Cubic VMnFeIn from first principles

This crystal was built from VMnFeAl (F-43m) by replacing Al by In.

Our DFT code relaxed the cell in PBEsol, with our DFT code's soft PAW datasets, plane waves to 420 eV, Gaussian smearing of 0.1 eV. A copy was also relaxed with the machine-learned potential MACE-MPA-0 and LDA (GPAW).

Computing times, on virtual CPUs of a shared AMD EPYC server
Method | k-points | One run
PBEsol (our DFT code) | 11×11×11 | not given
LDA (GPAW) | 11×11×11 | 2.2 min on 2 CPUs
MS-PBEl (VASP) | 11×11×11 | not given
r2SCAN (GPAW) | 11×11×11 | 2 min on 6 CPUs
RPA@PBEsol (VASP) | n/a | not given
MACE-MPA-0 | n/a | under 1 s on 1 CPU
PBEsol+DMFT (w2dynamics) | 18×18×18 | not given
One run is the wall time to compute the 4-atom cell from scratch, at fixed geometry with those k-points, plus any analysis of its bands, orbitals and charges, which differs between methods. The RPA's time for a cell covers about twenty starts of its program, on the primitive cell and several k-meshes, which count as one run. DMFT's k-points and times are for primitive cells, which can have fewer atoms, and one run covers its bands and all the iterations of its loop.

The formation energy's elemental references include antiferromagnetic fcc Mn. The Fermi velocity is from interpolated bands, which at times puts it 10 to 20% too low. The density of states is a broadened average over interpolated bands, and can be 20% or more from the value at the Fermi level itself. Bulk VMnFeIn was computed with parallel spins. At its relaxed geometry under PBEsol, one antiparallel start ends about 25 meV per magnetic atom higher, and no other order was tried.

The crystal is cubic (F-43m). Its primitive cell in JSON:
{"lattice_angstrom": [[0.0, 2.9644, 2.9644], [2.9644, 0.0, 2.9644], [2.9644, 2.9644, 0.0]], "species": ["In", "V", "Mn", "Fe"], "fractional": [[0.5, 0.5, 0.5], [0.0, 0.0, 0.0], [0.75, 0.75, 0.75], [0.25, 0.25, 0.25]]}

Property | Method and value
Formation energy (eV/atom) | MACE-MPA-0 gives 0.078
Spin moment per atom (μB) | LDA gives 0.21
Volume per atom (Å³) | MACE-MPA-0 gives 14.33, LDA gives 12.60
Bulk modulus (GPa) | MACE-MPA-0 gives 122
Density of states at E_F (states/eV per atom) | LDA gives 0.75
Mean Fermi velocity (10⁵ m/s) | LDA gives 1.8

The hybrid HSE06 in our DFT code has no result, as its electronic state failed the program's own checks. Dynamical mean-field theory (PBEsol+DMFT in w2dynamics; U = 6.6 eV and J = 0.82 eV on Fe d; U = 6 eV and J = 0.76 eV on Mn d; U = 4.9 eV and J = 0.64 eV on V d) describes the paramagnet at 600 K. Such results depend on U and J. The paramagnet is a metal whose quasiparticles are damped, so its mass enhancement is rough. It has a mass enhancement of 2.0 and unscreened d moments of up to 1.1 μB.

At 0 K, PBEsol finds no imaginary vibration at the zone centre. In PBEsol it is unstable against its elements. The RPA's numerical error is about 5 meV per atom in a crystal with a clear gap and 15 in one without (40 in a magnetic metal), or at times three times that, so it doesn't resolve smaller differences. Its formation energies count from magnetic elements whose own energies can be 0.1 to 0.2 eV per atom off. In RPA@PBEsol (VASP), at the PBEsol geometry and so with some strain energy, this crystal's formation energy from the elements is 0.078 eV/atom.